SrHgCu2As2 (P-3m1)

This crystal was built from SrCaCu2As2 (P-3m1) by replacing Ca by Ba, then replacing Ba by Hg.

We optimised the atoms and lattice with plane-wave r2SCAN, keeping the symmetry. For comparison we relaxed it with the hybrid HSE06, PBEsol and the machine-learned potential PET-OMat-S.

Computing times, on virtual CPUs of a shared AMD EPYC server
Method | k-points | One run
r2SCAN | 10×10×4 | 49 s on 1 CPU
PBEsol | 10×10×4 | 26 s on 1 CPU
r2SCAN+SOC | 10×10×4 | 53 s on 2 CPUs
HSE06 | 8×8×3 | 39 s on 4 CPUs
PET-OMat-S | n/a | under 1 s on 1 CPU
One run is the wall time to compute the 6-atom cell from scratch, at fixed geometry with those k-points, plus any analysis of its bands, orbitals and charges, which differs between methods.

A machine-learned potential finds that this structure, once disturbed, distorts and gains at least 42 meV per atom. HSE06 tends to make a metal's bands too wide and its moments too large, so a GGA is often nearer to measurement. The density of states is a broadened average over interpolated bands, and can be 20% or more from the value at the Fermi level itself.

Property | r2SCAN | HSE06 | PBEsol | PET-OMat-S
Formation energy (eV/atom) | −0.366 | −0.384 | −0.316 | −0.279
Volume per atom (Å³) | 20.05 | 20.03 | 19.29 | 20.50
Density of states at E_F (states/eV per atom) | 0.26 | 0.13 | 0.25 | n/a
Highest phonon at Γ (cm⁻¹) | 184 | 175 | 190 | 181

It has no band gap in r2SCAN. It has none in HSE06 either.

At 0 K, r2SCAN finds no imaginary vibration at the zone centre, though HSE06 finds it unstable against strain.

The crystal is trigonal (P-3m1). Its primitive cell in extended XYZ format, in Å:
6
Lattice="4.1953 0 0 -2.0976 3.6332 0 0 0 7.8913" pbc="T T T"
Hg 0 0 3.946
Cu 0 2.422 2.468
Cu 2.098 1.211 5.424
As 0 2.422 5.884
As 2.098 1.211 2.007
Sr 0 0 0